Relaxed structures: Al4GeO8

One point defect at a time was put into Al4GeO8: Al vacancy (4-fold site); H interstitial. The perfect cell has 26 atoms. Its lattice was held, and the atoms relaxed.

A neutral Al vacancy (4-fold site) in Al4GeO8 (C2/m), 26-atom cell, spin-polarized, relaxed in PBEsol (VASP):
25
Lattice="0 -5.849 0 5.8648 -1.4623 0.0037 0.6798 1.4623 7.5571" pbc="T T T"
Ge 5.854 -4.373 0.049
O 4.718 -5.841 0.608
O 4.683 -2.931 0.589
O 0.814 -0.016 1.633
O 0.813 -2.924 1.684
Al 3.909 -5.849 2.197
Al 3.935 -2.926 2.189
O 2.988 -4.379 2.356
O 2.995 -1.472 2.368
Al 1.187 -4.395 2.774
Al 1.181 -1.458 2.781
O 5.216 -2.95 3.433
O 5.172 -5.832 3.461
O 1.298 0.004 3.979
O 1.35 -2.925 4.088
Al 5.381 -4.398 4.746
Al 5.458 -1.44 4.759
O 3.655 -4.234 5.226
O 3.706 -1.648 5.21
Al 2.53 -2.922 5.426
O 5.74 -5.839 5.876
O 5.775 -2.913 5.887
O 1.744 -2.911 6.997
O 1.75 0.004 7.032
Ge 6.491 -0.006 7.549

A neutral H interstitial in Al4GeO8 (C2/m), 26-atom cell, relaxed in PBEsol (VASP):
27
Lattice="0 -5.849 0 5.8648 -1.4623 0.0037 0.6798 1.4623 7.5571" pbc="T T T"
O 4.566 -5.724 0.534
O 4.585 -3.048 0.53
H 1.632 -5.845 0.961
O 0.776 -2.925 1.661
O 0.963 0.001 1.684
Al 3.877 -2.947 2.123
Al 3.901 -5.828 2.152
O 2.974 -1.462 2.315
O 2.947 -4.388 2.434
Al 1.138 -4.343 2.811
Al 1.16 -1.508 2.792
O 5.173 -5.874 3.378
O 5.156 -2.912 3.393
O 1.309 -2.919 4.086
O 1.308 -0.008 4.086
Al 5.291 -4.351 4.74
Al 5.319 -1.492 4.723
O 3.493 -1.47 5.093
O 3.47 -4.378 5.166
Al 2.551 -2.908 5.404
Al 2.557 -0.015 5.384
O 5.57 -5.845 5.733
O 5.677 -2.925 5.829
O 1.757 -0.043 6.948
O 1.747 -2.883 6.959
Ge 6.225 0.002 7.406
Ge 6.505 -2.922 7.527
